Hf3S3Te2Se (P31m)

Hf3S3Te2Se was built from SnSSe (P3m1; itself made from SnSe2 by substitution) by replacing Sn by Hf, then replacing 66.7% of the Se by Te in an ordered pattern.

PBE+D3(BJ): plane-wave DFT (VASP), gave the structure

Computing times, on virtual CPUs of a shared server
Method | k-points | One run
PBE+D3(BJ) (VASP) | 5×6×6 | 2.9 min on 1 CPU
One run is the wall time to compute the 9-atom cell from scratch, at fixed geometry with those k-points, plus any analysis of its bands, orbitals and charges, which differs between methods.

The density of states is a broadened average over interpolated bands, and can be 20% or more from the value at the Fermi level itself. The formation energy's elemental references include the S8 molecule.

Trigonal, P31m (No. 157), with a = 6.431 Å, c = 6.181 Å
S 3c (0, 0.3364, 0.243)
Te 2b (1/3, 2/3, 0.717)
Se 1a (0, 0, 0.761)
Hf 3c (0, 0.6712, 0.025)

Property | PBE+D3(BJ)
Formation energy (eV/atom) | −1.329
Volume per atom (Å³) | 24.60
Density of states within 0.4 eV of E_F (states/eV per atom) | 0.15

It has no band gap in PBE+D3(BJ), and the states at the Fermi level are mainly Hf d and Te p.

Its PBE+D3(BJ) energy of mixing from HfSSe and HfSTe in the P3m1 structure is +6 meV/atom.